Crystal record: SmCrS3 (Pnma)

The starting structure is Materials Project mp-15932.

Method
VASP relaxed the atoms and the lattice in PBE, with PBE PAW potentials (S, Cr_pv, Sm_3), a 520 eV cutoff, Gaussian smearing of 0.05 eV and 3×6×2 k-points along the computed cell's own vectors. The spins are collinear and spin–orbit coupling is left out, so no moment has an orbital part. An atom's moment is the part within a sphere round it, so the atoms' moments needn't add up to the cell's. In a test, such moments on V to Ni lay typically 0.2 to 0.4 μB from measured ordered moments. In a test, a search of spin orders like the one below ended with antiparallel spins for three in four known antiferromagnets, and with parallel ones for seven in eight ferromagnets.

Computing times, on virtual CPUs of a shared Intel Xeon server
Method | k-points | Work | Runs | Total CPU time
PBE (VASP) | 3×6×2 | 1 cell of 20 atoms, relaxed | 11 | 4.1 h
A total includes any relaxation, mostly from another method's geometry, and further runs for band edges, spin states, other properties or references, whose cells and meshes can differ.

The 4f electrons of Sm are frozen in the core, as in Sm³⁺, so no computed moment includes theirs. By Hund's rules the free ion has 0.71 μB, from spin and orbit together, and a crystal's field can lower that. The PBE formation energy is against the pure elements, each relaxed by the same method. It includes the fitted corrections of Wang et al. (2021) that the Materials Project uses: −0.503 eV for each S. In a test on known compounds, such values lay typically 0.05 eV per atom from measured enthalpies, and over 0.18 in one case of ten. It doesn't show whether the crystal is stable against other compounds.

Structure
The crystal is orthorhombic (Pnma). Its 20-atom cell in JSON:
{"lattice_angstrom": [[7.6028, 0.0, 0.0], [0.0, 3.7416, 0.0], [0.0, 0.0, 13.0818]], "species": ["S", "S", "S", "S", "S", "S", "S", "S", "S", "S", "S", "S", "Cr", "Cr", "Cr", "Cr", "Sm", "Sm", "Sm", "Sm"], "fractional": [[0.9817, 0.25, 0.3873], [0.0183, 0.75, 0.6127], [0.4817, 0.25, 0.1127], [0.5183, 0.75, 0.8873], [0.8383, 0.25, 0.9958], [0.1617, 0.75, 0.0042], [0.3383, 0.25, 0.5042], [0.6617, 0.75, 0.4958], [0.805, 0.75, 0.209], [0.195, 0.25, 0.791], [0.305, 0.75, 0.291], [0.695, 0.25, 0.709], [0.8501, 0.25, 0.5495], [0.1499, 0.75, 0.4505], [0.3501, 0.25, 0.9505], [0.6499, 0.75, 0.0495], [0.5925, 0.25, 0.3296], [0.4075, 0.75, 0.6704], [0.0925, 0.25, 0.1704], [0.9075, 0.75, 0.8296]]}

Spin moments in μB, without the 4f electrons of Sm, in the same order of atoms:
PBE: 0.04 −0.04 −0.04 0.04 −0.04 0.04 0.04 −0.04 −0.02 0.02 0.02 −0.02 2.75 −2.75 −2.75 2.75 0.00 0.00 0.00 0.00

Results
Net spin moment of the 20-atom cell, without the 4f electrons of Sm: PBE gives 0.00 μB
Formation energy: PBE gives −1.692 eV/atom
Volume: PBE gives 18.61 Å³ per atom

In PBE the state given has antiparallel spins that cancel, and a gap at the computed k-points. Its spins started with sizes of 4 μB on Cr. The crystal was first relaxed from a start with parallel spins, and two other patterns of signs were then tried at that geometry. The lower lay 12 meV per atom of Cr below the first state, so it was relaxed in its turn and is the one given. The first had parallel spins, with a net moment of 11.99 μB for this cell. An order that wasn't tried may lie lower. The relaxation kept the symmetry of the atoms and their starting spins. Any distortions of under 0.02 Å were then averaged out.

Experiment
The measured lattice constant b is 3.74 Å (Kikkawa et al., 1999), while PBE gives 3.742 Å. The measured lattice constant a is 7.64 Å (Kikkawa et al., 1999), while PBE gives 7.603 Å. The measured lattice constant c is 12.97 Å (Kikkawa et al., 1999), while PBE gives 13.082 Å.